Relaxed structures: TaNbN2

The amount of O in TaNbN2 was varied, by putting it in place of one N atom (site 3 of 8) in cells of 64 and 16 atoms. In each cell the atoms and the lattice relaxed.

TaNbN2 (P3m1), relaxed in r2SCAN (our DFT code):
{"group": "P3m1", "cell": {"a": 2.96, "c": 22.408}, "sites": [["N", "1c", "2/3", "1/3", 0.1254], ["N", "1c", "2/3", "1/3", 0.25], ["N", "1c", "2/3", "1/3", 0.3751], ["N", "1c", "2/3", "1/3", 0.4996], ["N", "1c", "2/3", "1/3", 0.6251], ["N", "1c", "2/3", "1/3", 0.75], ["N", "1c", "2/3", "1/3", 0.8754], ["N", "1c", "2/3", "1/3", 0.9993], ["Nb", "1a", 0, 0, 0.0622], ["Nb", "1a", 0, 0, 0.5629], ["Nb", "1a", 0, 0, 0.8122], ["Nb", "1b", "1/3", "2/3", 0.6876], ["Ta", "1a", 0, 0, 0.3126], ["Ta", "1b", "1/3", "2/3", 0.1872], ["Ta", "1b", "1/3", "2/3", 0.4379], ["Ta", "1b", "1/3", "2/3", 0.9373]]}

TaNbN2 (P3m1), relaxed in PBEsol (our DFT code):
{"group": "P3m1", "cell": {"a": 2.951, "c": 22.136}, "sites": [["N", "1c", "2/3", "1/3", 0.1252], ["N", "1c", "2/3", "1/3", 0.25], ["N", "1c", "2/3", "1/3", 0.3752], ["N", "1c", "2/3", "1/3", 0.4999], ["N", "1c", "2/3", "1/3", 0.6252], ["N", "1c", "2/3", "1/3", 0.75], ["N", "1c", "2/3", "1/3", 0.8752], ["N", "1c", "2/3", "1/3", 0.9993], ["Nb", "1a", 0, 0, 0.0622], ["Nb", "1a", 0, 0, 0.5631], ["Nb", "1a", 0, 0, 0.8122], ["Nb", "1b", "1/3", "2/3", 0.6876], ["Ta", "1a", 0, 0, 0.3126], ["Ta", "1b", "1/3", "2/3", 0.1871], ["Ta", "1b", "1/3", "2/3", 0.4381], ["Ta", "1b", "1/3", "2/3", 0.9372]]}

TaNbN2 (P3m1), relaxed in HSE06 (our DFT code):
{"group": "P3m1", "cell": {"a": 2.946, "c": 22.294}, "sites": [["N", "1c", "2/3", "1/3", 0.1248], ["N", "1c", "2/3", "1/3", 0.25], ["N", "1c", "2/3", "1/3", 0.3753], ["N", "1c", "2/3", "1/3", 0.5003], ["N", "1c", "2/3", "1/3", 0.6253], ["N", "1c", "2/3", "1/3", 0.75], ["N", "1c", "2/3", "1/3", 0.8748], ["N", "1c", "2/3", "1/3", 0.9994], ["Nb", "1a", 0, 0, 0.062], ["Nb", "1a", 0, 0, 0.5633], ["Nb", "1a", 0, 0, 0.812], ["Nb", "1b", "1/3", "2/3", 0.6877], ["Ta", "1a", 0, 0, 0.3127], ["Ta", "1b", "1/3", "2/3", 0.187], ["Ta", "1b", "1/3", "2/3", 0.4383], ["Ta", "1b", "1/3", "2/3", 0.937]]}

TaNbN2 (P3m1), relaxed in WC (SIESTA):
{"group": "P3m1", "cell": {"a": 2.958, "c": 22.266}, "sites": [["N", "1c", "2/3", "1/3", 0.1255], ["N", "1c", "2/3", "1/3", 0.25], ["N", "1c", "2/3", "1/3", 0.3751], ["N", "1c", "2/3", "1/3", 0.4996], ["N", "1c", "2/3", "1/3", 0.6251], ["N", "1c", "2/3", "1/3", 0.75], ["N", "1c", "2/3", "1/3", 0.8754], ["N", "1c", "2/3", "1/3", 0.9993], ["Nb", "1a", 0, 0, 0.0623], ["Nb", "1a", 0, 0, 0.5629], ["Nb", "1a", 0, 0, 0.8123], ["Nb", "1b", "1/3", "2/3", 0.6876], ["Ta", "1a", 0, 0, 0.3125], ["Ta", "1b", "1/3", "2/3", 0.1872], ["Ta", "1b", "1/3", "2/3", 0.4379], ["Ta", "1b", "1/3", "2/3", 0.9373]]}

O substituting for N (site 3 of 8) in TaNbN2 (P3m1), 3.12% O, relaxed in r2SCAN (our DFT code):
{"group": "P3m1", "cell": {"a": 5.914, "c": 22.484}, "sites": [["N", "1a", 0, 0, 0.125], ["N", "1a", 0, 0, 0.2501], ["N", "1a", 0, 0, 0.4996], ["N", "1a", 0, 0, 0.6256], ["N", "1a", 0, 0, 0.7503], ["N", "1a", 0, 0, 0.8753], ["N", "1a", 0, 0, 0.9991], ["N", "3d", 0.0001, 0.5001, 0.6255], ["N", "3d", 0.5, 0, 0.8753], ["N", "3d", 0.5, 0, 0.7503], ["N", "3d", 0.5, 0, 0.3751], ["N", "3d", 0.5, 0, 0.2498], ["N", "3d", 0.5, 0, 0.9991], ["N", "3d", 0.5, 0, 0.4999], ["N", "3d", 0.5001, 0.0001, 0.125], ["Nb", "1b", "1/3", "2/3", 0.6881], ["Nb", "1c", "2/3", "1/3", 0.0618], ["Nb", "1c", "2/3", "1/3", 0.5637], ["Nb", "1c", "2/3", "1/3", 0.8124], ["Nb", "3d", 0.1666, 0.3331, 0.5636], ["Nb", "3d", 0.1667, 0.3333, 0.0618], ["Nb", "3d", 0.1667, 0.3333, 0.8124], ["Nb", "3d", 0.3333, 0.1667, 0.6881], ["O", "1a", 0, 0, 0.3751], ["Ta", "1b", "1/3", "2/3", 0.1864], ["Ta", "1b", "1/3", "2/3", 0.4378], ["Ta", "1b", "1/3", "2/3", 0.9371], ["Ta", "1c", "2/3", "1/3", 0.3126], ["Ta", "3d", 0.1688, 0.3376, 0.3112], ["Ta", "3d", 0.3331, 0.1665, 0.1865], ["Ta", "3d", 0.3334, 0.1667, 0.9371], ["Ta", "3d", 0.3375, 0.1688, 0.4393]]}

O substituting for N (site 3 of 8) in TaNbN2 (P3m1), 3.12% O, relaxed in PBEsol (our DFT code):
{"group": "P3m1", "cell": {"a": 5.898, "c": 22.208}, "sites": [["N", "1a", 0, 0, 0.1247], ["N", "1a", 0, 0, 0.25], ["N", "1a", 0, 0, 0.4999], ["N", "1a", 0, 0, 0.6257], ["N", "1a", 0, 0, 0.7502], ["N", "1a", 0, 0, 0.8751], ["N", "1a", 0, 0, 0.999], ["N", "3d", 0, 0.5, 0.8751], ["N", "3d", 0.0001, 0.5001, 0.6257], ["N", "3d", 0.0002, 0.5001, 0.5004], ["N", "3d", 0.5, 0, 0.999], ["N", "3d", 0.5, 0, 0.7502], ["N", "3d", 0.5, 0, 0.3752], ["N", "3d", 0.5001, 0.0002, 0.1247], ["N", "3d", 0.5001, 0.0002, 0.2496], ["Nb", "1b", "1/3", "2/3", 0.6881], ["Nb", "1c", "2/3", "1/3", 0.0617], ["Nb", "1c", "2/3", "1/3", 0.5638], ["Nb", "1c", "2/3", "1/3", 0.8122], ["Nb", "3d", 0.1666, 0.3331, 0.5638], ["Nb", "3d", 0.1667, 0.3333, 0.0617], ["Nb", "3d", 0.1667, 0.3334, 0.8123], ["Nb", "3d", 0.3333, 0.1667, 0.6881], ["O", "1a", 0, 0, 0.3752], ["Ta", "1b", "1/3", "2/3", 0.1864], ["Ta", "1b", "1/3", "2/3", 0.4381], ["Ta", "1b", "1/3", "2/3", 0.937], ["Ta", "1c", "2/3", "1/3", 0.3127], ["Ta", "3d", 0.1688, 0.3376, 0.3113], ["Ta", "3d", 0.3331, 0.1665, 0.1864], ["Ta", "3d", 0.3334, 0.1667, 0.937], ["Ta", "3d", 0.3375, 0.1688, 0.4395]]}

O substituting for N (site 3 of 8) in TaNbN2 (P3m1), 3.12% O, relaxed in HSE06 (our DFT code):
{"group": "P3m1", "cell": {"a": 5.889, "c": 22.352}, "sites": [["N", "1a", 0, 0, 0.1246], ["N", "1a", 0, 0, 0.2501], ["N", "1a", 0, 0, 0.5001], ["N", "1a", 0, 0, 0.6256], ["N", "1a", 0, 0, 0.7502], ["N", "1a", 0, 0, 0.8748], ["N", "1a", 0, 0, 0.9993], ["N", "3d", 0, 0.5, 0.7502], ["N", "3d", 0, 0.5, 0.2498], ["N", "3d", 0.0001, 0.5001, 0.6256], ["N", "3d", 0.5, 0, 0.3753], ["N", "3d", 0.5, 0, 0.8748], ["N", "3d", 0.5, 0, 0.5004], ["N", "3d", 0.5, 0, 0.9993], ["N", "3d", 0.5001, 0.0002, 0.1246], ["Nb", "1b", "1/3", "2/3", 0.6881], ["Nb", "1c", "2/3", "1/3", 0.0616], ["Nb", "1c", "2/3", "1/3", 0.5639], ["Nb", "1c", "2/3", "1/3", 0.8122], ["Nb", "3d", 0.1666, 0.3332, 0.5639], ["Nb", "3d", 0.1667, 0.3333, 0.0617], ["Nb", "3d", 0.1667, 0.3333, 0.8122], ["Nb", "3d", 0.3333, 0.1667, 0.6881], ["O", "1a", 0, 0, 0.3753], ["Ta", "1b", "1/3", "2/3", 0.1863], ["Ta", "1b", "1/3", "2/3", 0.4382], ["Ta", "1b", "1/3", "2/3", 0.9369], ["Ta", "1c", "2/3", "1/3", 0.3127], ["Ta", "3d", 0.1687, 0.3374, 0.3113], ["Ta", "3d", 0.3332, 0.1666, 0.1864], ["Ta", "3d", 0.3333, 0.1667, 0.9369], ["Ta", "3d", 0.3374, 0.1687, 0.4395]]}

O substituting for N (site 3 of 8) in TaNbN2 (P3m1), 12.5% O, relaxed in r2SCAN (our DFT code):
16
Lattice="2.9583 0 0 -1.4792 2.562 0 0 0 22.6367" pbc="T T T"
Nb 1.479 0.854 1.371
N 0 1.708 2.8
Ta 0 0 4.177
N 0 1.708 5.609
Ta 1.479 0.854 6.964
O 0 1.708 8.497
Ta 0 0 10.021
N 0 1.708 11.353
Nb 1.479 0.854 12.805
N 0 1.708 14.192
Nb 0 0 15.603
N 0 1.708 16.999
Nb 1.479 0.854 18.399
N 0 1.708 19.815
Ta 0 0 21.204
N 0 1.708 22.601

O substituting for N (site 3 of 8) in TaNbN2 (P3m1), 12.5% O, relaxed in PBEsol (our DFT code):
16
Lattice="2.9537 0 0 -1.4768 2.5579 0 0 0 22.3082" pbc="T T T"
Nb 1.477 0.853 1.354
N 0 1.705 2.757
Ta 0 0 4.123
N 0 1.705 5.53
Ta 1.477 0.853 6.871
O 0 1.705 8.375
Ta 0 0 9.874
N 0 1.705 11.194
Nb 1.477 0.853 12.614
N 0 1.705 13.987
Nb 0 0 15.372
N 0 1.705 16.75
Nb 1.477 0.853 18.128
N 0 1.705 19.523
Ta 0 0 20.895
N 0 1.705 22.274

O substituting for N (site 3 of 8) in TaNbN2 (P3m1), 12.5% O, relaxed in HSE06 (our DFT code):
16
Lattice="2.9476 0 0 -1.4738 2.5527 0 0 0 22.4684" pbc="T T T"
Nb 1.474 0.851 1.365
N 0 1.702 2.779
Ta 0 0 4.15
N 0 1.702 5.578
Ta 1.474 0.851 6.925
O 0 1.702 8.437
Ta 0 0 9.944
N 0 1.702 11.27
Nb 1.474 0.851 12.708
N 0 1.702 14.08
Nb 0 0 15.48
N 0 1.702 16.864
Nb 1.474 0.851 18.255
N 0 1.702 19.657
Ta 0 0 21.045
N 0 1.702 22.444

O substituting for N (site 3 of 8) in TaNbN2 (P3m1), 12.5% O, relaxed in WC (SIESTA):
16
Lattice="2.959 0 0 -1.4795 2.5625 0 0 0 22.4612" pbc="T T T"
Nb 1.479 0.854 1.361
N 0 1.708 2.774
Ta 0 0 4.146
N 0 1.708 5.56
Ta 1.479 0.854 6.909
O 0 1.708 8.433
Ta 0 0 9.946
N 0 1.708 11.271
Nb 1.479 0.854 12.704
N 0 1.708 14.086
Nb 0 0 15.481
N 0 1.708 16.869
Nb 1.479 0.854 18.256
N 0 1.708 19.663
Ta 0 0 21.04
N 0 1.708 22.422
